Computed properties of NbMo2CrO6 (R3)

This crystal was derived from VMo2CrO6 (R3) by replacing V by Nb.

Method
Our DFT code relaxed the cell in r2SCAN, with our DFT code's soft PAW datasets, plane waves to 500 eV, Gaussian smearing of 0.1 eV. That geometry also served for MS1 (VASP).

Computing times, on virtual CPUs of a shared AMD EPYC server
Method | k-points | One run
r2SCAN (our DFT code) | 8×8×8 | 3.8 min on 1 CPU
MS1 (VASP) | 8×8×8 | not given
r2SCAN+rVV10 (our DFT code) | 8×8×8 | 2.8 min on 1 CPU
PBEsol+DMFT (w2dynamics) | 8×8×8 | not given
One run is the wall time to compute the 10-atom cell from scratch, at fixed geometry with those k-points, plus any analysis of its bands, orbitals and charges, which differs between methods. DMFT's k-points and times are for primitive cells, which can have fewer atoms, and one run covers its bands and all the iterations of its loop.

r2SCAN tends to overstate a metal's moments. r2SCAN often misses the gap of magnetic compounds like this one. MS1 is a meta-GGA “made simple”, with one fitted parameter. The density of states is a broadened average over interpolated bands, and can be 20% or more from the value at the Fermi level itself. Bulk NbMo2CrO6 was computed with parallel spins. At its relaxed geometry under PBEsol, one antiparallel start ends within 15 meV per magnetic atom, so the true order is left open. That test may not hold for r2SCAN, which finds much larger moments.

Structure
{"space_group": "R3 (No. 146, hexagonal axes)", "abc_angstrom": [4.871, 4.871, 15.719], "angles": [90, 90, 120], "sites": [["O", "9b", 0.3428, 0.0028, 0.2698], ["O", "9b", 0.3168, 0.3138, 0.0956], ["Nb", "3a", 0, 0, 0.5097], ["Cr", "3a", 0, 0, 0.0083], ["Mo", "3a", 0, 0, 0.1894], ["Mo", "3a", 0, 0, 0.6868]]}

Properties
Property | Method and value
Spin moment per atom (μB) | MS1 gives 0.30
Density of states at E_F (states/eV per atom) | MS1 gives 0.79

The hybrid HSE06 in our DFT code has no result, as its electronic state failed the program's own checks. The machine-learned potential CHGNet 0.3.0 has no result, as it relaxes the parent to another structure. Dynamical mean-field theory (PBEsol+DMFT in w2dynamics; U = 5.7 eV and J = 0.7 eV on Cr d; U = 3.7 eV and J = 0.53 eV on Mo d; U = 3.1 eV and J = 0.48 eV on Nb d; a static U of 8 eV on O p) describes the paramagnet at 600 K. Such results depend on U and J, and some true Mott insulators stay metals. The paramagnet is a bad metal, in which d electrons of Cr and Mo scatter too strongly to form quasiparticles, so it has no mass enhancement. It has unscreened d moments of up to 2.7 μB.

Stability
At 0 K, r2SCAN finds no imaginary vibration at the zone centre.